Relaxed structures: EuAu

Biaxial strain was applied to EuAu in the (001) plane. Positive strain is tensile. The atoms and the rest of the lattice relaxed, so that the only stress is the imposed one.

EuAu (Cmcm), spin-polarized, relaxed in r2SCAN (VASP):
{"group": "Cmcm", "cell": {"a": 4.088, "b": 11.285, "c": 4.682}, "sites": [["Au", "4c", 0, 0.4179, 0.75], ["Eu", "4c", 0, 0.1383, 0.75]]}

EuAu (Cmcm), -1.6% biaxial strain in the (001) plane, spin-polarized, relaxed in PBEsol (VASP):
{"group": "Cmcm", "cell": {"a": 3.956, "b": 10.921, "c": 4.683}, "sites": [["Au", "4c", 0, 0.4185, 0.75], ["Eu", "4c", 0, 0.1389, 0.75]]}

EuAu (Cmcm), -1.6% biaxial strain in the (001) plane, spin-polarized, relaxed in r2SCAN (VASP):
{"group": "Cmcm", "cell": {"a": 4.022, "b": 11.103, "c": 4.765}, "sites": [["Au", "4c", 0, 0.4176, 0.75], ["Eu", "4c", 0, 0.1379, 0.75]]}

EuAu (Cmcm), -0.8% biaxial strain in the (001) plane, spin-polarized, relaxed in PBEsol (VASP):
{"group": "Cmcm", "cell": {"a": 3.988, "b": 11.01, "c": 4.639}, "sites": [["Au", "4c", 0, 0.4186, 0.75], ["Eu", "4c", 0, 0.139, 0.75]]}

EuAu (Cmcm), -0.8% biaxial strain in the (001) plane, spin-polarized, relaxed in r2SCAN (VASP):
{"group": "Cmcm", "cell": {"a": 4.055, "b": 11.194, "c": 4.724}, "sites": [["Au", "4c", 0, 0.4178, 0.75], ["Eu", "4c", 0, 0.1381, 0.75]]}

EuAu (Cmcm), +0.8% biaxial strain in the (001) plane, spin-polarized, relaxed in PBEsol (VASP):
{"group": "Cmcm", "cell": {"a": 4.053, "b": 11.187, "c": 4.556}, "sites": [["Au", "4c", 0, 0.4188, 0.75], ["Eu", "4c", 0, 0.1394, 0.75]]}

EuAu (Cmcm), +0.8% biaxial strain in the (001) plane, spin-polarized, relaxed in r2SCAN (VASP):
{"group": "Cmcm", "cell": {"a": 4.12, "b": 11.374, "c": 4.64}, "sites": [["Au", "4c", 0, 0.418, 0.75], ["Eu", "4c", 0, 0.1385, 0.75]]}

EuAu (Cmcm), +1.6% biaxial strain in the (001) plane, spin-polarized, relaxed in PBEsol (VASP):
{"group": "Cmcm", "cell": {"a": 4.085, "b": 11.276, "c": 4.516}, "sites": [["Au", "4c", 0, 0.4189, 0.75], ["Eu", "4c", 0, 0.1395, 0.75]]}

EuAu (Cmcm), +1.6% biaxial strain in the (001) plane, spin-polarized, relaxed in r2SCAN (VASP):
{"group": "Cmcm", "cell": {"a": 4.153, "b": 11.464, "c": 4.597}, "sites": [["Au", "4c", 0, 0.4181, 0.75], ["Eu", "4c", 0, 0.1387, 0.75]]}

EuAu (Cmcm), +1.6% biaxial strain in the (001) plane, other dimensions held, spin-polarized, relaxed in PBEsol (VASP):
{"group": "Cmcm", "cell": {"a": 4.085, "b": 11.276, "c": 4.597}, "sites": [["Au", "4c", 0, 0.4194, 0.75], ["Eu", "4c", 0, 0.1388, 0.75]]}

EuAu (Cmcm), +1.6% biaxial strain in the (001) plane, other dimensions held, spin-polarized, relaxed in r2SCAN (VASP):
{"group": "Cmcm", "cell": {"a": 4.153, "b": 11.464, "c": 4.681}, "sites": [["Au", "4c", 0, 0.4184, 0.75], ["Eu", "4c", 0, 0.1379, 0.75]]}
